Ni4Sb3S5 (R3)

This crystal was built from Ni4As3S5 (R3) by replacing As by Sb.

We optimised the atoms and lattice with plane-wave r2SCAN in VASP, keeping the symmetry. For comparison we relaxed it with PBEsol (VASP) and the machine-learned potential MACE-MPA-0.

Computing times, on virtual CPUs of a shared Intel Xeon server
Method | k-points | One run
r2SCAN (VASP) | 6×6×6 | not given
r2SCAN (GPAW) | 6×6×6 | 7.1 min on 8 CPUs
PBEsol (VASP) | 6×6×6 | not given
SCAN (VASP) | 6×6×6 | not given
MACE-MPA-0 | n/a | under 1 s on 1 CPU
One run is the wall time to compute the 12-atom cell from scratch, at fixed geometry with those k-points, plus any analysis of its bands, orbitals and charges, which differs between methods.

The properties listed below are for a state with no moment on Ni. The formation energy's elemental references include the S8 molecule. The density of states is a broadened average over interpolated bands, and can be 20% or more from the value at the Fermi level itself.

data_Ni4Sb3S5
_symmetry_space_group_name_H-M 'R3'
_symmetry_Int_Tables_number 146
_cell_length_a 8.373
_cell_length_b 8.373
_cell_length_c 9.98
_cell_angle_alpha 90
_cell_angle_beta 90
_cell_angle_gamma 120
loop_
_atom_site_label
_atom_site_fract_x
_atom_site_fract_y
_atom_site_fract_z
S1 0 0 0.4014
S2 0.4169 0.3277 0.2066
S3 0 0 0.6093
Ni1 0 0 0.9848
Ni2 0.5234 0.0095 0.0033
Sb1 0.2522 0.0008 0.1249

Property | r2SCAN | PBEsol | MACE-MPA-0
Formation energy (eV/atom) | −0.319 | −0.359 | −0.263
Volume per atom (Å³) | 16.83 | 16.21 | 17.08
Bulk modulus (GPa) | n/a | n/a | 92
Density of states within 0.4 eV of E_F (states/eV per atom) | 0.51 | 0.53 | n/a

It has no band gap in r2SCAN, and the states at the Fermi level are mainly Ni d.

At 0 K, MACE-MPA-0 finds no imaginary vibration at the zone centre.